Relaxed structures: Nb3Cl8

Sheets with different numbers of (0001) layers were taken from layered Nb3Cl8, stacked as in the bulk. Each sheet stands free in vacuum, and its atoms and in-plane lattice relaxed.

A sheet of Nb3Cl8 (P-3m1), 1 layer, relaxed in PBE+D3(BJ) (VASP):
11
Lattice="6.7191 0 0 -3.3596 5.8189 0 0 0 16.4524" pbc="T T F"
Cl 3.36 1.94 6.483
Cl 0 1.919 6.961
Cl -1.698 4.86 6.961
Cl 1.698 4.86 6.961
Nb 3.36 0.321 8.315
Nb 1.958 2.749 8.315
Nb 4.761 2.749 8.315
Cl 0 3.879 9.674
Cl 1.699 0.981 9.964
Cl 5.02 0.981 9.964
Cl 3.36 3.858 9.964

A sheet of Nb3Cl8 (P-3m1), 2 layers, relaxed in PBE+D3(BJ) (VASP):
22
Lattice="6.7142 0 0 -3.3571 5.8146 0 0 0 22.8025" pbc="T T F"
Cl 3.357 1.938 6.447
Cl 0 1.917 6.923
Cl -1.697 4.856 6.923
Cl 1.697 4.856 6.923
Nb 3.357 0.319 8.278
Nb 1.955 2.748 8.278
Nb 4.759 2.748 8.278
Cl 0 3.876 9.637
Cl 1.694 0.978 9.92
Cl 5.02 0.978 9.92
Cl 3.357 3.859 9.92
Cl 0 1.956 12.882
Cl -1.663 4.837 12.882
Cl 1.663 4.837 12.882
Cl 3.357 1.938 13.165
Nb -1.402 3.067 14.524
Nb 1.402 3.067 14.524
Nb 0 5.495 14.524
Cl 1.66 0.959 15.88
Cl 5.054 0.959 15.88
Cl 3.357 3.897 15.88
Cl 0 3.876 16.355

A sheet of Nb3Cl8 (P-3m1), 3 layers, relaxed in PBE+D3(BJ) (VASP):
33
Lattice="6.7145 0 0 -3.3573 5.8149 0 0 0 28.5974" pbc="T T F"
Cl 3.357 1.938 6.427
Cl 0 1.917 6.902
Cl -1.697 4.856 6.902
Cl 1.697 4.856 6.902
Nb 3.357 0.319 8.258
Nb 1.955 2.748 8.258
Nb 4.759 2.748 8.258
Cl 0 3.877 9.617
Cl 1.694 0.978 9.9
Cl 5.02 0.978 9.9
Cl 3.357 3.859 9.9
Cl 0 1.955 12.847
Cl -1.664 4.837 12.847
Cl 1.664 4.837 12.847
Cl 3.357 1.938 13.133
Nb -1.401 3.068 14.489
Nb 1.401 3.068 14.489
Nb 0 5.494 14.489
Cl 1.654 0.955 15.839
Cl 5.061 0.955 15.839
Cl 3.357 3.905 15.839
Cl 0 3.877 16.309
Cl 3.357 1.938 18.694
Cl 0 1.909 19.166
Cl -1.704 4.86 19.166
Cl 1.704 4.86 19.166
Nb 3.357 0.322 20.516
Nb 1.957 2.747 20.516
Nb 4.757 2.747 20.516
Cl 0 3.877 21.873
Cl 1.696 0.979 22.165
Cl 5.018 0.979 22.165
Cl 3.357 3.856 22.165
